Computed properties of Zr4TiO5 (C2/m)

This crystal was built from TiO (C2/m) by replacing 80% of the Ti by Zr in an ordered pattern.

Method
VASP relaxed the cell in r2SCAN, with PBE PAW potentials (O, Ti_sv, Zr_sv), a 520 eV cutoff, Gaussian smearing of 0.1 eV. A copy was also relaxed with PBEsol (Quantum ESPRESSO) and the machine-learned potential MACE-MPA-0.

Computing times, on virtual CPUs of a shared Intel Xeon server
Method | k-points | One run
r2SCAN (VASP) | 9×9×6 | not given
r2SCAN (GPAW) | 9×9×6 | 14 min on 8 CPUs
PBEsol (Quantum ESPRESSO) | 9×9×6 | not given
MACE-MPA-0 | n/a | under 1 s on 1 CPU
PBEsol+DMFT (w2dynamics) | 8×8×6 | not given
One run is the wall time to compute the 10-atom cell from scratch, at fixed geometry with those k-points, plus any analysis of its bands, orbitals and charges, which differs between methods. DMFT's k-points and times are for primitive cells, which can have fewer atoms, and one run covers its bands and all the iterations of its loop.

The density of states is a broadened average over interpolated bands, and can be 20% or more from the value at the Fermi level itself. A review of the runs doubts the density of states, as the average over energy may be far from the value at the Fermi level itself, and can even change the other way.

Structure
The crystal is monoclinic, C2/m (No. 12), with a = 9.898 Å, b = 4.427 Å, c = 6.261 Å, β = 107.0°. Its sites are O 2d (0, 1/2, 1/2), 4i (0.173, 0, 0.328), 4i (0.831, 0, 0.151); Ti 2a (0, 0, 0); Zr 4i (0.662, 0, 0.323), 4i (0.354, 0, 0.170).

Properties
Method | Formation energy (eV/atom) | Volume per atom (Å³) | Bulk modulus (GPa) | Density of states within 0.4 eV of E_F (states/eV per atom)
r2SCAN | −2.730 | 13.12 | n/a | 0.31
PBEsol | −2.623 | 12.64 | n/a | 0.39
MACE-MPA-0 | −2.544 | 13.34 | 160 | n/a

It has no band gap in r2SCAN, and the states at the Fermi level are mainly Zr d. Dynamical mean-field theory (PBEsol+DMFT in w2dynamics; U = 4.6 eV and J = 0.57 eV on Ti d; a static U of 8 eV on O p) describes the paramagnet at 600 K. Such results depend on U and J, and some true Mott insulators stay metals. The paramagnet is a Fermi liquid. It has a mass enhancement of 1.1 and no large unscreened d moment.

Stability
At 0 K, MACE-MPA-0 finds no imaginary vibration in a supercell of 80 atoms. Its r2SCAN energy of mixing from TiO and ZrO in the C2/m structure is +25 meV/atom.